Monoclinic Hg2GaAlCl4 from first principles

This crystal was built from Hg2InAlCl4 (P1) by replacing In by Ga.

Method
The geometry is from PBEsol (VASP, 450 eV cutoff) under symmetry constraints. Single-point runs followed with the hybrid HSE06 (VASP). Values from the machine-learned potential PET-OMat-S follow a separate relaxation.

Computing times, on virtual CPUs of a shared Intel Xeon server
Method | k-points | One run
PBEsol (VASP) | 4×4×4 | 2.6 min on 1 CPU
r2SCAN (VASP) | 4×4×4 | 3.4 min on 2 CPUs
LMBJ (VASP) | 4×4×4 | 5 min on 1 CPU
DD-r2SCANH (VASP) | 2×2×2 | 2.1 min on 4 CPUs
HSE06 (VASP) | 3×3×3 | 4.3 min on 16 CPUs
PET-OMat-S | n/a | under 1 s on 1 CPU
One run is the wall time to compute the 8-atom cell from scratch, at fixed geometry with those k-points, plus any analysis of its bands, orbitals and charges, which differs between methods. One run of DD-r2SCANH (VASP) leaves out the run for its permittivity. Semilocal runs correct the energies, forces and stresses of HSE06 (VASP) for a coarse k-mesh, and a single run's time leaves them out.

Spin-orbit coupling is left out of the properties listed below, though the crystal holds Hg. The HSE06 k-mesh is coarse, which can put its gap about 0.05 eV off.

Structure
The crystal is monoclinic (Cm). Its primitive cell in extended XYZ format, in Å:
8
Lattice="5.9213 0.0836 0.0635 0.7993 5.952 -0.7794 2.8822 0.8675 6.2566" pbc="T T T"
Al 6.522 4.452 3.645
Cl 4.381 4.241 3.646
Cl 7.323 3.794 5.516
Cl 6.936 6.567 3.37
Cl 7.367 3.331 2.031
Ga 3.048 1.515 3.991
Hg 1.202 6.001 -0.213
Hg 4.153 6.152 0.64

Al has 4 Cl at 2.14 to 2.17 Å.

Stability
At 0 K, PBEsol finds a vibration that is very soft or unstable, though PBEsol in the program GPAW finds no imaginary vibration at the zone centre.

Properties
Property | PBEsol | HSE06 | PET-OMat-S
Band gap (eV) | 0.87 | 1.07 | n/a
Formation energy (eV/atom) | −0.922 | n/a | −1.106
Volume per atom (Å³) | 27.86 | n/a | 34.44
Bulk modulus (GPa) | 11 | n/a | 4
Harmonic-mean electron mass (m_e) | 0.561 | 0.558 | n/a
Harmonic-mean hole mass (m_e) | 0.19 | 0.17 | n/a

In PBEsol the gap is indirect; the valence edge is mainly Hg s; the conduction edge is mainly Ga p and Hg p. In GPAW, PBEsol gives a band gap of 0.70 eV. The hybrid DD-r2SCANH in the program VASP disagrees on the band gap, giving 1.62 eV.